CrCoP (Pmn21)

The starting structure is Materials Project mp-1102834.

VASP relaxed the atoms and the lattice in PBE, with PBE PAW potentials (P, Cr_pv, Co), a 520 eV cutoff, Gaussian smearing of 0.1 eV and 8×4×2 k-points along the computed cell's own vectors. The spins are collinear and spin–orbit coupling is left out, so no moment has an orbital part. An atom's moment is the part within a sphere round it, so the atoms' moments needn't add up to the cell's. In a test, such moments on V to Ni lay typically 0.2 to 0.4 μB from measured ordered moments. In a test, a search of spin orders like the one below ended with antiparallel spins for three in four known antiferromagnets, and with parallel ones for seven in eight ferromagnets.

Computing times, on virtual CPUs of a shared Intel Xeon server
Method | k-points | Work | Runs | Total CPU time
PBE (VASP) | 8×4×2 | 1 cell of 24 atoms, relaxed | 10 | 5.6 h
A total includes any relaxation, mostly from another method's geometry, and further runs for band edges, spin states, other properties or references, whose cells and meshes can differ.

The relaxed crystal lies within 0.1 Å of the higher symmetry Pnma. In a test of crystals so near a higher symmetry, about one in twenty had stopped over 1 meV per atom short of its minimum. The PBE formation energy is against the pure elements, each relaxed by the same method, and has no fitted corrections. In a test on known compounds, such values lay typically 0.05 eV per atom from measured enthalpies, and over 0.18 in one case of ten. It doesn't show whether the crystal is stable against other compounds.

Property | Method and value
Net spin moment of the 24-atom cell | PBE gives 0.00 μB
Formation energy | PBE gives −0.586 eV/atom
Volume | PBE gives 11.21 Å³ per atom

In PBE the state given has antiparallel spins that cancel, and no gap or one of under 0.1 eV. Its spins started with sizes of 3 μB on Cr. The cell was doubled to hold this order. The crystal was first relaxed from a start with parallel spins, and two other patterns of signs were then tried at that geometry. The lower lay 8 meV per atom of Cr below the first state, so it was relaxed in its turn and is the one given. The first had parallel spins, with a net moment of 15.40 μB for this cell. So small a difference leaves the true order open. The relaxation kept the symmetry of the atoms and their starting spins. Any distortions of under 0.02 Å were then averaged out. The crystal started in the space group Pnma and ended in Pmn21. That change may belong to this one state at 0 K, and need not be seen in a sample.

The crystal is orthorhombic (Pmn21). Its 24-atom cell in POSCAR format:
CrCoP
1.0
0 3.5197 0
0 0 6.6972
11.4164 0 0
P Cr Co
8 8 8
Direct
0.25 0.8768 0.1191
0.25 0.6231 0.3693
0.75 0.1231 0.3807
0.75 0.3768 0.1309
0.25 0.8768 0.6191
0.25 0.6231 0.8693
0.75 0.1231 0.8807
0.75 0.3768 0.6309
0.25 0.3275 0.4878
0.25 0.1722 0.2352
0.75 0.6722 0.0148
0.75 0.8275 0.2622
0.25 0.3275 0.9878
0.25 0.1722 0.7352
0.75 0.6722 0.5148
0.75 0.8275 0.7622
0.25 0.935 0.4291
0.25 0.5653 0.1771
0.75 0.0653 0.0729
0.75 0.435 0.3209
0.25 0.935 0.9291
0.25 0.5653 0.6771
0.75 0.0653 0.5729
0.75 0.435 0.8209

Spin moments in μB, in the same order of atoms:
PBE: −0.03 −0.05 −0.05 0.03 0.03 0.05 0.05 −0.03 1.68 1.87 −1.87 1.68 −1.68 −1.87 1.87 −1.68 0.32 0.14 −0.14 0.32 −0.32 −0.14 0.14 −0.32